GeV7C7Sn (P3m1)

This crystal was derived from GeSi7C7Sn (P3m1; itself made from SiC by substitution) by replacing Si by V.

Structure relaxed by PBEsol in the program ABINIT. Also run on that structure: r2SCAN (VASP). Relaxed separately: the machine-learned potential MACE-MPA-0.

Computing times, on virtual CPUs of a shared server
Method | k-points | One run
PBEsol (ABINIT) | 10×10×1 | 6.8 min on 12 CPUs
r2SCAN (VASP) | 10×10×1 | not given
MACE-MPA-0 | n/a | under 1 s on 1 CPU
One run is the wall time to compute the 16-atom cell from scratch, at fixed geometry with those k-points, plus any analysis of its bands, orbitals and charges, which differs between methods.

An atom moved by 0.9 Å as the cell relaxed, so its bonds may not be those that it was built with. A machine-learned potential finds that this structure, once disturbed, distorts and gains at least 16 meV per atom. The density of states is a broadened average over interpolated bands, and can be 20% or more from the value at the Fermi level itself. The formation energy's elemental references include diamond-cubic C.

Property | Method and value
Formation energy (eV/atom) | PBEsol gives 0.231, MACE-MPA-0 gives 0.080
Volume per atom (Å³) | PBEsol gives 12.33, MACE-MPA-0 gives 12.43
Density of states within 0.4 eV of E_F (states/eV per atom) | PBEsol gives 0.72, r2SCAN gives 0.65

It has no band gap in PBEsol, and the states at the Fermi level are mainly V d. The tight-binding model GFN1-xTB has no result, as it relaxes the crystal to another structure.

At 0 K, MACE-MPA-0 finds almost no stiffness against one strain. In PBEsol it is unstable against its elements.

The crystal is trigonal (P3m1). Its primitive cell in fractional coordinates:
a, b, c = 3.343, 3.343, 20.385 Å; α, β, γ = 90°, 90°, 120°
C 0.6667 0.3333 0.3543
C 0.3333 0.6667 0.1572
C 0 0 0.2599
C 0.6667 0.3333 0.8574
C 0.3333 0.6667 0.588
C 0 0 0.7398
C 0 0 0.4647
V 0.6667 0.3333 0.454
V 0.3333 0.6667 0.2639
V 0 0 0.3632
V 0 0 0.1659
V 0.6667 0.3333 0.9492
V 0 0 0.8359
V 0 0 0.5606
Ge 0 0 0.0404
Sn 0.3333 0.6667 0.6977